Relaxed structures: LaVO4

Films of LaVO4 with (110) faces were cut to different thicknesses. Each has the bulk's composition, and bare surfaces. The in-plane lattice was held at the bulk's, and all atoms relaxed.

The (110) surface of LaVO4 (I41/amd), 5.3 Å film, relaxed in r2SCAN (VASP):
12
Lattice="6.2102 0.0116 0 -2.7667 5.5599 0 0 0 17.4948" pbc="T T F"
O 4.883 1.374 6.491
O -1.439 4.198 6.491
V -1.383 2.78 7.399
La 3.105 0.006 7.531
O 3.364 2.407 8.32
O 0.08 3.165 8.32
O 1.463 0.385 9.175
O 1.981 5.187 9.175
La 1.722 2.786 9.964
V 0 0 10.095
O -0.056 1.418 11.003
O 3.499 4.154 11.003

The (110) surface of LaVO4 (I41/amd), 5.3 Å film, relaxed in PBEsol (VASP):
12
Lattice="6.175 0 0 -2.7613 5.5233 0 0 0 17.4948" pbc="T T F"
O 4.842 1.343 6.495
O -1.428 4.18 6.495
V -1.381 2.762 7.401
La 3.088 0 7.541
O 3.334 2.376 8.319
O 0.08 3.147 8.319
O 1.461 0.385 9.176
O 1.953 5.138 9.176
La 1.707 2.762 9.954
V 0 0 10.094
O -0.047 1.418 11
O 3.461 4.105 11

The (110) surface of LaVO4 (I41/amd), 7.9 Å film, relaxed in r2SCAN (VASP):
18
Lattice="6.2102 0.0116 0 -2.7667 5.5599 0 0 0 20.1212" pbc="T T F"
O 4.874 1.356 6.487
O -1.43 4.215 6.487
V -1.383 2.78 7.388
La 3.105 0.006 7.504
O 3.388 2.392 8.321
O 0.055 3.18 8.321
O 1.378 0.417 9.129
O 2.065 5.154 9.129
V 0 0 10.061
La 1.722 2.786 10.061
O -0.243 1.419 10.992
O 3.687 4.152 10.992
O 2.819 1.471 11.8
O 0.624 4.1 11.8
La -1.383 2.78 12.617
V 3.105 0.006 12.733
O 4.41 0.605 13.634
O -0.966 4.966 13.634

The (110) surface of LaVO4 (I41/amd), 7.9 Å film, relaxed in PBEsol (VASP):
18
Lattice="6.175 0 0 -2.7613 5.5233 0 0 0 20.1212" pbc="T T F"
O 4.835 1.326 6.499
O -1.422 4.197 6.499
V -1.381 2.762 7.399
La 3.088 0 7.52
O 3.358 2.359 8.33
O 0.056 3.164 8.33
O 1.376 0.42 9.13
O 2.038 5.104 9.13
V 0 0 10.061
La 1.707 2.762 10.061
O -0.24 1.418 10.991
O 3.654 4.105 10.991
O 2.805 1.465 11.792
O 0.609 4.058 11.792
La -1.381 2.762 12.601
V 3.088 0 12.723
O 4.39 0.605 13.622
O -0.976 4.918 13.622

The (110) surface of LaVO4 (I41/amd), 10.5 Å film, relaxed in r2SCAN (VASP):
24
Lattice="6.2102 0.0116 0 -2.7667 5.5599 0 0 0 22.7476" pbc="T T F"
O 4.874 1.361 6.471
O -1.43 4.211 6.471
V -1.383 2.78 7.375
La 3.105 0.006 7.496
O 3.383 2.398 8.306
O 0.06 3.174 8.306
O 1.391 0.419 9.119
O 2.052 5.153 9.119
V 0 0 10.048
La 1.722 2.786 10.028
O -0.216 1.409 10.988
O 3.659 4.162 10.988
O 2.889 1.415 11.759
O 0.554 4.157 11.759
V 3.105 0.006 12.699
La -1.383 2.78 12.719
O 4.496 0.424 13.629
O -1.053 5.147 13.629
O 0.278 2.392 14.441
O 3.166 3.18 14.441
La 0 0 15.251
V 1.722 2.786 15.372
O 1.769 1.355 16.276
O 1.675 4.216 16.276

The (110) surface of LaVO4 (I41/amd), 10.5 Å film, relaxed in PBEsol (VASP):
24
Lattice="6.175 0 0 -2.7613 5.5233 0 0 0 22.7476" pbc="T T F"
O 4.836 1.329 6.494
O -1.422 4.194 6.494
V -1.381 2.762 7.394
La 3.088 0 7.521
O 3.353 2.365 8.323
O 0.06 3.158 8.323
O 1.389 0.421 9.13
O 2.024 5.102 9.13
La 1.707 2.762 10.034
V 0 0 10.057
O -0.212 1.409 10.996
O 3.625 4.115 10.996
O 2.876 1.409 11.751
O 0.538 4.115 11.751
V 3.088 0 12.69
La -1.381 2.762 12.713
O 4.477 0.421 13.617
O -1.063 5.102 13.617
O 0.266 2.365 14.424
O 3.148 3.158 14.424
La 0 0 15.227
V 1.707 2.762 15.354
O 1.748 1.329 16.254
O 1.665 4.194 16.254
